Relaxed structures: Ba4Sn3O10

In Ba4Sn3O10, one Sn atom in 6 (site 2 of 2) was replaced by Ta or Pb. All runs used one cell of 34 atoms, in which the atoms and the lattice relaxed.

Ba4Sn3O10 (I4/mmm), relaxed in CAM-B3LYP:
{"group": "I4/mmm", "cell": {"a": 4.14, "c": 29.862}, "sites": [["Ba", "4e", 0, 0, 0.2969], ["Ba", "4e", 0, 0, 0.4314], ["O", "4c", 0, 0.5, 0], ["O", "4e", 0, 0, 0.0691], ["O", "4e", 0, 0, 0.2073], ["O", "8g", 0, 0.5, 0.1378], ["Sn", "2a", 0, 0, 0], ["Sn", "4e", 0, 0, 0.1385]]}

Ba4Sn3O10 (I4/mmm), relaxed in HSE06:
{"group": "I4/mmm", "cell": {"a": 4.134, "c": 29.742}, "sites": [["Ba", "4e", 0, 0, 0.297], ["Ba", "4e", 0, 0, 0.4313], ["O", "4c", 0, 0.5, 0], ["O", "4e", 0, 0, 0.0692], ["O", "4e", 0, 0, 0.2078], ["O", "8g", 0, 0.5, 0.138], ["Sn", "2a", 0, 0, 0], ["Sn", "4e", 0, 0, 0.1388]]}

Ta substituting for Sn (site 2 of 2) in Ba4Sn3O10 (I4/mmm), 1 in 6, relaxed in r2SCAN:
34
Lattice="-4.1625 4.1625 0 -4.1625 -4.1625 0 2.0813 2.0813 15.0483" pbc="T T T"
O -4.163 -2.074 0.051
O -6.236 0 0.051
O -2.089 0 0.051
O -4.162 2.074 0.051
Ba -2.081 -2.081 1.992
Ba -2.081 2.081 1.992
O -4.163 0 2.22
O 0 0 2.195
O -4.163 -2.014 4.217
O -6.177 0 4.217
Ta -4.162 0 4.188
O -2.148 0 4.217
Sn 0 0 4.197
O -4.162 2.014 4.217
Ba -2.081 -2.081 6.155
O -4.162 0 6.185
O 0 0 6.225
Ba -2.081 2.081 6.154
O -2.081 -2.081 8.737
O -2.081 2.081 8.736
Ba -4.162 0 8.962
Ba 0 0 8.955
Sn -2.081 -2.081 10.832
O -2.082 0 10.844
O -4.163 2.081 10.844
Sn -2.081 2.081 10.83
O 0 2.082 10.844
O -2.081 4.163 10.844
O -2.081 -2.081 12.918
O -2.081 2.081 12.911
Ba -4.163 0 12.951
Ba 0 0 12.95
Sn -2.081 -2.081 15.026
Sn -2.081 2.081 15.013

Ta substituting for Sn (site 2 of 2) in Ba4Sn3O10 (I4/mmm), 1 in 6, relaxed in PBEsol:
34
Lattice="-4.1518 4.1518 0 -4.1518 -4.1518 0 2.0759 2.0759 14.9361" pbc="T T T"
O -4.152 -2.07 0.06
O -6.221 0 0.06
O -2.082 0 0.06
O -4.152 2.07 0.06
Ba -2.076 -2.076 1.977
Ba -2.076 2.076 1.977
O -4.152 0 2.203
O 0 0 2.179
O -4.152 -2.007 4.197
O -6.159 0 4.197
Ta -4.152 0 4.171
O -2.145 0 4.197
Sn 0 0 4.182
O -4.152 2.007 4.197
Ba -2.076 -2.076 6.103
Ba -2.076 2.076 6.103
O -4.152 0 6.164
O 0 0 6.213
O -2.076 -2.076 8.637
O -2.076 2.076 8.636
Ba -4.152 0 8.892
Ba 0 0 8.884
Sn -2.076 -2.076 10.732
Sn -2.076 2.076 10.731
O -2.076 0 10.754
O -4.152 2.075 10.754
O 0 2.076 10.754
O -2.075 4.152 10.754
O -2.076 -2.076 12.82
Ba -4.152 0 12.847
Ba 0 0 12.846
O -2.076 2.076 12.813
Sn -2.076 -2.076 14.917
Sn -2.076 2.076 14.909

Ta substituting for Sn (site 2 of 2) in Ba4Sn3O10 (I4/mmm), 1 in 6, relaxed in HSE06:
34
Lattice="-4.154 4.154 0 -4.154 -4.154 0 2.077 2.077 15.0279" pbc="T T T"
O -4.154 -2.073 0.057
O -6.227 0 0.057
O -2.081 0 0.057
O -4.154 2.073 0.057
Ba -2.077 -2.077 1.985
Ba -2.077 2.077 1.985
O -4.154 0 2.224
O 0 0 2.199
O -4.154 -2.011 4.212
O -6.165 0 4.212
Ta -4.154 0 4.185
O -2.143 0 4.212
Sn 0 0 4.193
O -4.154 2.011 4.212
Ba -2.077 -2.077 6.143
Ba -2.077 2.077 6.142
O -4.154 0 6.173
O 0 0 6.21
O -2.077 -2.077 8.718
O -2.077 2.077 8.717
Ba 0 0 8.945
Ba -4.154 0 8.954
Sn -2.077 -2.077 10.812
O -2.077 -0.001 10.829
O -4.154 2.077 10.829
Sn -2.077 2.077 10.809
O 0.001 2.077 10.829
O -2.077 4.154 10.829
O -2.077 -2.077 12.91
Ba -4.154 0 12.927
Ba 0 0 12.925
O -2.077 2.077 12.9
Sn -2.077 -2.077 15.005
Sn -2.077 2.077 14.991

Pb substituting for Sn (site 2 of 2) in Ba4Sn3O10 (I4/mmm), 1 in 6, relaxed in r2SCAN:
34
Lattice="-4.1708 4.1708 0 -4.1708 -4.1708 0 2.0854 2.0854 14.9515" pbc="T T T"
Ba -2.085 -2.085 2.025
O -4.171 0 2.004
O 0 0 2.048
Ba -2.085 2.085 2.026
O -4.171 -2.135 4.133
O -6.306 0 4.133
O -2.035 0 4.133
O -4.171 2.135 4.133
Pb -4.171 0 4.165
Sn 0 0 4.156
Ba -2.085 -2.085 6.098
Ba -2.085 2.085 6.097
O 0 0 6.236
O -4.171 0 6.318
O -2.085 2.085 8.747
O -2.085 -2.085 8.751
Ba -4.171 0 8.923
Ba 0 0 8.891
Sn -2.085 -2.085 10.807
O -2.084 0.001 10.831
O -4.17 2.087 10.831
Sn -2.085 2.085 10.8
O -0.001 2.084 10.831
O -2.087 4.17 10.831
O -2.085 -2.085 12.874
Ba -4.171 0 12.893
Ba 0 0 12.889
O -2.085 2.085 12.866
Sn -2.085 -2.085 14.938
O -2.086 -0.001 14.928
O -4.172 2.085 14.928
Sn -2.085 2.085 14.914
O 0.001 2.086 14.928
O -2.085 4.172 14.928

Pb substituting for Sn (site 2 of 2) in Ba4Sn3O10 (I4/mmm), 1 in 6, relaxed in PBEsol:
34
Lattice="-4.1622 4.1622 0 -4.1622 -4.1622 0 2.0811 2.0811 14.8516" pbc="T T T"
Ba -2.081 -2.081 2.016
O -4.162 0 2.002
O 0 0 2.044
Ba -2.081 2.081 2.017
O -4.162 -2.13 4.118
O -6.292 0 4.118
O -2.033 0 4.118
Sn 0 0 4.148
O -4.162 2.13 4.118
Pb -4.162 0 4.157
Ba -2.081 -2.081 6.059
Ba -2.081 2.081 6.057
O 0 0 6.228
O -4.162 0 6.308
O -2.081 -2.081 8.658
O -2.081 2.081 8.654
Ba 0 0 8.83
Ba -4.162 0 8.863
Sn -2.081 -2.081 10.715
O -2.08 0.001 10.745
O -4.162 2.083 10.745
Sn -2.081 2.081 10.708
O -0.001 2.08 10.745
O -2.083 4.162 10.745
O -2.081 -2.081 12.779
Ba -4.162 0 12.803
Ba 0 0 12.797
O -2.081 2.081 12.771
Sn -2.081 -2.081 14.839
O -2.082 -0.001 14.828
O -4.163 2.081 14.828
Sn -2.081 2.081 14.815
O 0.001 2.082 14.828
O -2.081 4.163 14.828

Pb substituting for Sn (site 2 of 2) in Ba4Sn3O10 (I4/mmm), 1 in 6, relaxed in CAM-B3LYP:
34
Lattice="-4.1652 4.1652 0 -4.1652 -4.1652 0 2.0826 2.0826 14.9626" pbc="T T T"
Ba -2.083 -2.083 2.025
O -4.165 0 2.007
O 0 0 2.045
Ba -2.083 2.083 2.026
O -4.165 -2.128 4.13
O -6.293 0 4.13
O -2.037 0 4.13
O -4.165 2.128 4.13
Pb -4.165 0 4.159
Sn 0 0 4.153
Ba -2.083 -2.083 6.103
Ba -2.083 2.083 6.102
O 0 0 6.226
O -4.165 0 6.294
O -2.083 -2.083 8.773
O -2.083 2.083 8.769
Ba -4.165 0 8.927
Ba 0 0 8.899
Sn -2.083 -2.083 10.822
O -2.082 0.001 10.843
O -4.165 2.083 10.843
Sn -2.083 2.083 10.816
O -0.001 2.082 10.843
O -2.083 4.165 10.843
O -2.083 -2.083 12.888
Ba -4.165 0 12.905
Ba 0 0 12.901
O -2.083 2.083 12.881
O -2.083 -0.001 14.94
O -4.166 2.082 14.94
Sn -2.083 2.083 14.928
O 0.001 2.083 14.94
O -2.082 4.166 14.94
Sn -2.083 -2.083 14.95

Pb substituting for Sn (site 2 of 2) in Ba4Sn3O10 (I4/mmm), 1 in 6, relaxed in HSE06:
34
Lattice="-4.1606 4.1606 0 -4.1606 -4.1606 0 2.0803 2.0803 14.9037" pbc="T T T"
Ba -2.08 -2.08 2.019
O -4.161 0 2.004
O 0 0 2.042
Ba -2.08 2.08 2.019
O -4.161 -2.126 4.12
O -6.287 0 4.12
O -2.034 0 4.12
Sn 0 0 4.146
O -4.161 2.126 4.12
Pb -4.161 0 4.153
Ba -2.08 -2.08 6.076
Ba -2.08 2.08 6.074
O 0 0 6.216
O -4.161 0 6.287
O -2.08 -2.08 8.723
O -2.08 2.08 8.719
Ba -4.161 0 8.895
Ba 0 0 8.866
Sn -2.08 -2.08 10.769
O -2.079 0.001 10.795
O -4.16 2.081 10.795
Sn -2.08 2.08 10.763
O -0.001 2.079 10.795
O -2.081 4.16 10.795
O -2.08 -2.08 12.833
Ba 0 0 12.848
O -2.08 2.08 12.826
Ba -4.161 0 12.853
Sn -2.08 -2.08 14.891
O -2.081 -0.001 14.881
O -4.161 2.08 14.881
Sn -2.08 2.08 14.869
O 0.001 2.081 14.881
O -2.08 4.161 14.881
